Relaxed structures: Ag8Cu7Al

A uniaxial stress strained Ag8Cu7Al along [11-20]. Positive strain is tensile. Indices refer to the conventional cell of the ordered crystal (P3m1). The atoms and the rest of the lattice relaxed, so that the only stress is the imposed one.

Ag8Cu7Al (P3m1), -1.5% uniaxial strain along [11-20], relaxed in PBE (VASP):
{"group": "Cm", "cell": {"a": 4.917, "b": 2.776, "c": 35.703, "beta": 90.01}, "sites": [["Ag", "2a", 0.1625, 0.5, 0.0265], ["Ag", "2a", 0.1629, 0.5, 0.2913], ["Ag", "2a", 0.164, 0.5, 0.4159], ["Ag", "2a", 0.1649, 0.5, 0.7769], ["Ag", "2a", 0.165, 0.5, 0.6522], ["Ag", "2a", 0.335, 0, 0.0963], ["Ag", "2a", 0.3352, 0, 0.221], ["Ag", "2a", 0.3353, 0, 0.9568], ["Al", "2a", 0.1671, 0.5, 0.5341], ["Cu", "2a", 0.162, 0.5, 0.1586], ["Cu", "2a", 0.1637, 0.5, 0.8943], ["Cu", "2a", 0.3352, 0, 0.8396], ["Cu", "2a", 0.3359, 0, 0.3535], ["Cu", "2a", 0.3367, 0, 0.4788], ["Cu", "2a", 0.3373, 0, 0.5894], ["Cu", "2a", 0.3375, 0, 0.7146]]}

Ag8Cu7Al (P3m1), -0.75% uniaxial strain along [11-20], relaxed in PBE (VASP):
{"group": "Cm", "cell": {"a": 4.9, "b": 2.798, "c": 35.633, "beta": 90.0}, "sites": [["Ag", "2a", 0.1648, 0.5, 0.0265], ["Ag", "2a", 0.165, 0.5, 0.2913], ["Ag", "2a", 0.1653, 0.5, 0.416], ["Ag", "2a", 0.1656, 0.5, 0.6522], ["Ag", "2a", 0.1657, 0.5, 0.7769], ["Ag", "2a", 0.3342, 0, 0.2211], ["Ag", "2a", 0.3344, 0, 0.0963], ["Ag", "2a", 0.3344, 0, 0.9568], ["Al", "2a", 0.1667, 0.5, 0.5341], ["Cu", "2a", 0.1644, 0.5, 0.1587], ["Cu", "2a", 0.1651, 0.5, 0.8943], ["Cu", "2a", 0.3343, 0, 0.8396], ["Cu", "2a", 0.3347, 0, 0.3536], ["Cu", "2a", 0.3349, 0, 0.4788], ["Cu", "2a", 0.3352, 0, 0.5894], ["Cu", "2a", 0.3353, 0, 0.7146]]}

Ag8Cu7Al (P3m1), +0.75% uniaxial strain along [11-20], relaxed in PBE (VASP):
{"group": "Cm", "cell": {"a": 4.862, "b": 2.84, "c": 35.514, "beta": 90.0}, "sites": [["Ag", "2a", 0.1676, 0.5, 0.221], ["Ag", "2a", 0.1677, 0.5, 0.0962], ["Ag", "2a", 0.1679, 0.5, 0.9566], ["Ag", "2a", 0.3312, 0, 0.0264], ["Ag", "2a", 0.3314, 0, 0.2913], ["Ag", "2a", 0.3319, 0, 0.416], ["Ag", "2a", 0.3322, 0, 0.6523], ["Ag", "2a", 0.3323, 0, 0.7769], ["Al", "2a", 0.3335, 0, 0.5342], ["Cu", "2a", 0.1677, 0.5, 0.8396], ["Cu", "2a", 0.1682, 0.5, 0.3536], ["Cu", "2a", 0.1685, 0.5, 0.4789], ["Cu", "2a", 0.1687, 0.5, 0.5895], ["Cu", "2a", 0.1688, 0.5, 0.7146], ["Cu", "2a", 0.3308, 0, 0.1586], ["Cu", "2a", 0.3317, 0, 0.8941]]}

Ag8Cu7Al (P3m1), +1.5% uniaxial strain along [11-20], relaxed in PBE (VASP):
{"group": "Cm", "cell": {"a": 4.841, "b": 2.861, "c": 35.463, "beta": 90.01}, "sites": [["Ag", "2a", 0.1695, 0.5, 0.221], ["Ag", "2a", 0.1695, 0.5, 0.0963], ["Ag", "2a", 0.1696, 0.5, 0.9565], ["Ag", "2a", 0.3289, 0, 0.2913], ["Ag", "2a", 0.3291, 0, 0.0263], ["Ag", "2a", 0.3301, 0, 0.416], ["Ag", "2a", 0.3306, 0, 0.6523], ["Ag", "2a", 0.3308, 0, 0.777], ["Al", "2a", 0.3335, 0, 0.5342], ["Cu", "2a", 0.1688, 0.5, 0.8396], ["Cu", "2a", 0.1697, 0.5, 0.3536], ["Cu", "2a", 0.1703, 0.5, 0.4789], ["Cu", "2a", 0.1706, 0.5, 0.5895], ["Cu", "2a", 0.1706, 0.5, 0.7147], ["Cu", "2a", 0.3286, 0, 0.1586], ["Cu", "2a", 0.33, 0, 0.8941]]}

Ag8Cu7Al (P3m1), +1.5% uniaxial strain along [11-20], other dimensions held, relaxed in PBE (VASP):
{"group": "Cm", "cell": {"a": 4.882, "b": 2.861, "c": 35.566, "beta": 90.0}, "sites": [["Ag", "2a", 0.1681, 0.5, 0.0962], ["Ag", "2a", 0.1681, 0.5, 0.2211], ["Ag", "2a", 0.1684, 0.5, 0.9563], ["Ag", "2a", 0.3302, 0, 0.2915], ["Ag", "2a", 0.3302, 0, 0.0262], ["Ag", "2a", 0.3313, 0, 0.4162], ["Ag", "2a", 0.3317, 0, 0.7769], ["Ag", "2a", 0.3318, 0, 0.6523], ["Al", "2a", 0.334, 0, 0.5343], ["Cu", "2a", 0.1681, 0.5, 0.8395], ["Cu", "2a", 0.1686, 0.5, 0.3538], ["Cu", "2a", 0.1695, 0.5, 0.4791], ["Cu", "2a", 0.1695, 0.5, 0.7146], ["Cu", "2a", 0.1697, 0.5, 0.5895], ["Cu", "2a", 0.3298, 0, 0.1586], ["Cu", "2a", 0.331, 0, 0.8939]]}
